Relaxed structures: Na2BSO4F3

In Na2BSO4F3, one Na atom in 8 (next to 3 F and 3 O) was replaced by Mg or Pb. All runs used one cell of 44 atoms, in which the atoms and the lattice relaxed.

Na2BSO4F3 (P-1), relaxed in PBEsol:
{"group": "P-1", "cell": {"a": 6.629, "b": 6.635, "c": 6.661, "alpha": 83.38, "beta": 67.84, "gamma": 82.98}, "sites": [["B", "2i", 0.3487, 0.8819, 0.3511], ["F", "2i", 0.1895, 0.914, 0.5544], ["F", "2i", 0.2677, 0.7819, 0.2258], ["F", "2i", 0.4171, 0.0714, 0.2399], ["Na", "2i", 0.2235, 0.8468, 0.8871], ["Na", "2i", 0.2425, 0.418, 0.2685], ["O", "2i", 0.1378, 0.4521, 0.6493], ["O", "2i", 0.1481, 0.1976, 0.9438], ["O", "2i", 0.342, 0.4999, 0.8772], ["O", "2i", 0.4679, 0.2442, 0.6079], ["S", "2i", 0.2635, 0.3533, 0.7783]]}

Mg substituting for Na (next to 3 F and 3 O) in Na2BSO4F3 (P-1), 1 in 8, relaxed in PBEsol:
44
Lattice="-4.125 0.4629 6.254 6.0306 -6.574 -0.1987 3.292 7.0668 6.2096" pbc="T T T"
Na 4.952 -5.462 0.576
F 2.219 -1.275 1.158
B 3.158 -0.613 2.037
O 4.342 -1.454 2.271
F -0.091 0.727 2.867
F 2.577 -0.403 3.277
O 4.222 -4.637 3.593
O 2.184 -3.444 3.888
O 2.833 3.256 4.01
B -0.644 1.086 4.083
Na 6.62 -2.38 4.295
Na 0.07 -2.394 4.389
F 5.703 -0.003 4.647
S 3.288 -3.986 4.677
F -1.082 -0.122 4.77
S 3.992 2.806 4.778
F 0.284 1.741 4.894
O 4.802 3.959 5.311
O 4.078 -2.968 5.401
Na 3.638 -0.587 5.427
O 2.874 -5.107 5.59
O 3.681 1.863 5.868
O 1.564 -0.714 6.475
O 2.597 5.862 6.509
O 0.244 -2.739 6.801
O 1.115 3.925 6.792
Na 1.534 1.609 6.912
S 1.104 -1.723 7.448
S 2.035 4.853 7.47
F 4.976 -0.948 7.61
F 6.137 1.022 7.627
F -0.631 1.081 7.693
Na 5.21 3.227 7.731
Na -1.634 3.301 7.969
O 2.188 -2.31 8.243
B 5.967 -0.221 8.268
O 3.084 4.199 8.252
O 1.222 5.639 8.562
F 2.481 1.347 9
F 5.578 0.017 9.625
O 0.754 2.522 9.976
B 1.942 1.658 10.243
F 2.872 2.35 11.038
Mg 0.308 6.465 11.775

Mg substituting for Na (next to 3 F and 3 O) in Na2BSO4F3 (P-1), 1 in 8, relaxed in r2SCAN:
44
Lattice="-4.0685 0.4638 6.186 5.9659 -6.5289 -0.1889 3.2637 7.0171 6.1579" pbc="T T T"
Na 4.895 -5.424 0.571
F 2.169 -1.249 1.182
B 3.117 -0.589 2.047
O 4.297 -1.435 2.271
F -0.074 0.677 2.814
F 2.557 -0.361 3.286
O 4.199 -4.616 3.548
O 2.186 -3.398 3.844
B -0.609 1.057 4.025
O 2.813 3.241 3.972
Na 6.532 -2.371 4.266
Na 0.084 -2.357 4.36
S 3.284 -3.944 4.625
F 5.668 -0.009 4.616
F -1.057 -0.135 4.728
S 3.968 2.791 4.73
F 0.325 1.709 4.822
O 4.096 -2.935 5.322
Na 3.624 -0.578 5.409
O 2.87 -5.047 5.546
O 3.661 1.856 5.817
O 1.529 -0.733 6.39
O 2.554 5.808 6.456
O 0.2 -2.726 6.764
Na 1.527 1.585 6.829
O 1.08 3.884 6.752
S 1.083 -1.722 7.378
S 1.999 4.809 7.417
F 4.888 -0.918 7.556
F 6.072 1.027 7.56
F -0.611 1.092 7.617
Na 5.168 3.207 7.658
Na -1.583 3.286 7.873
O 2.172 -2.311 8.15
B 5.884 -0.202 8.209
O 3.046 4.162 8.192
O 1.191 5.595 8.494
F 2.489 1.316 8.891
F 5.508 0.048 9.562
O 0.782 2.511 9.872
B 1.968 1.639 10.131
F 2.9 2.332 10.913
O 0.704 4.402 11.444
Mg 0.321 6.432 11.681

Mg substituting for Na (next to 3 F and 3 O) in Na2BSO4F3 (P-1), 1 in 8, relaxed in HSE06:
44
Lattice="-4.239 0.4617 6.3057 6.1754 -6.6332 -0.2092 3.3419 7.1131 6.2291" pbc="T T T"
Na 5.057 -5.501 0.553
F 2.319 -1.282 1.087
B 3.246 -0.647 1.983
O 4.426 -1.488 2.196
F -0.172 0.778 2.928
F 2.654 -0.481 3.217
O 4.293 -4.676 3.671
O 2.22 -3.576 3.903
O 2.869 3.252 4.047
B -0.717 1.105 4.147
Na 6.84 -2.409 4.3
Na 0.174 -2.44 4.409
F 5.747 0.067 4.643
S 3.309 -4.089 4.705
F -1.15 -0.101 4.808
S 4.023 2.83 4.811
F 0.206 1.755 4.954
Na 3.682 -0.619 5.419
O 4.778 3.981 5.367
O 4.001 -3.069 5.481
O 2.891 -5.217 5.572
O 3.723 1.881 5.877
O 1.614 -0.693 6.552
O 2.716 5.917 6.586
O 0.36 -2.74 6.791
O 1.284 3.981 6.799
Na 1.527 1.627 6.931
S 1.136 -1.711 7.484
S 2.144 4.909 7.51
F 5.198 -1.039 7.646
F 6.295 0.956 7.664
F -0.658 1.058 7.741
Na 5.177 3.108 7.79
Na -1.804 3.333 8.059
O 2.193 -2.268 8.313
B 6.167 -0.291 8.285
O 3.173 4.273 8.306
O 1.298 5.669 8.548
F 2.396 1.45 9.068
F 5.807 -0.081 9.644
O 0.697 2.601 10.089
B 1.879 1.723 10.319
F 2.816 2.394 11.111
Mg 0.286 6.485 11.851

Pb substituting for Na (next to 3 F and 3 O) in Na2BSO4F3 (P-1), 1 in 8, spin-polarized, relaxed in PBEsol:
44
Lattice="-4.4174 0.1297 6.577 5.9678 -6.478 -0.1854 3.4118 7.0957 6.0778" pbc="T T T"
Na 4.851 -5.606 0.399
F 2.413 -1.635 1.381
B 3.37 -0.794 2.028
O 4.644 -1.507 2.204
F -0.2 1.016 2.723
F 2.894 -0.491 3.296
O 4.013 -4.663 3.789
B -0.557 1.302 4.034
O 3.029 3.559 4.095
O 2.04 -3.411 4.206
Na 6.857 -2.021 4.247
F 5.72 -0.016 4.541
F 0.3 2.255 4.618
Na 0.034 -2.304 4.743
F -0.462 0.138 4.822
S 3.166 -4.016 4.928
S 3.862 2.608 4.851
Na 3.555 -0.736 5.451
O 3.109 1.545 5.514
O 3.99 -3.021 5.629
O 2.735 -5.089 5.846
O 4.732 3.319 5.811
O 1.836 5.392 6.554
O 1.481 -1.003 6.682
Na 1.139 1.286 6.848
O 0.369 -3.112 7.046
F 4.733 -0.805 7.418
F 6.058 1.078 7.451
O 0.756 3.456 7.55
S 1.135 -2.034 7.682
F -0.89 0.511 7.846
S 1.61 4.628 7.788
Na 5 3.216 8.077
B 5.652 -0.06 8.176
Na -1.531 3.218 8.201
O 2.286 -2.485 8.461
O 2.834 4.306 8.527
O 0.825 5.584 8.775
F 1.989 1.053 9.133
F 5.039 0.372 9.365
O 0.331 2.123 10.314
B 1.578 1.326 10.431
F 2.572 2.029 11.125
Pb 0.271 5.933 11.723

Pb substituting for Na (next to 3 F and 3 O) in Na2BSO4F3 (P-1), 1 in 8, spin-polarized, relaxed in HSE06:
44
Lattice="-4.4824 0.1005 6.6247 6.0094 -6.5027 -0.1885 3.4601 7.1481 6.088" pbc="T T T"
Na 4.87 -5.564 0.414
F 2.481 -1.678 1.409
B 3.434 -0.829 2.029
O 4.718 -1.52 2.165
F -0.243 1.071 2.749
F 2.986 -0.538 3.301
O 4.022 -4.68 3.838
B -0.585 1.344 4.061
O 3.056 3.517 4.085
O 2.038 -3.465 4.205
Na 6.955 -2.02 4.224
F 5.765 -0.031 4.546
F 0.252 2.308 4.629
Na 0.081 -2.249 4.736
F -0.452 0.184 4.832
S 3.15 -4.049 4.941
S 3.884 2.604 4.863
Na 3.587 -0.735 5.482
O 3.136 1.556 5.531
O 3.934 -3.051 5.651
O 2.719 -5.118 5.838
O 4.717 3.339 5.816
O 1.823 5.365 6.582
O 1.488 -0.989 6.732
Na 1.155 1.3 6.907
O 0.416 -3.099 7.044
F 4.794 -0.795 7.43
F 6.097 1.087 7.51
O 0.767 3.472 7.629
S 1.152 -2.032 7.702
S 1.608 4.645 7.824
F -0.922 0.439 7.896
Na 4.98 3.241 8.091
B 5.7 -0.063 8.203
Na -1.551 3.274 8.223
O 2.298 -2.478 8.465
O 2.831 4.347 8.551
O 0.836 5.608 8.777
F 1.972 1.055 9.228
F 5.085 0.327 9.393
O 0.309 2.082 10.423
B 1.554 1.293 10.523
F 2.535 1.977 11.233
Pb 0.285 5.958 11.819
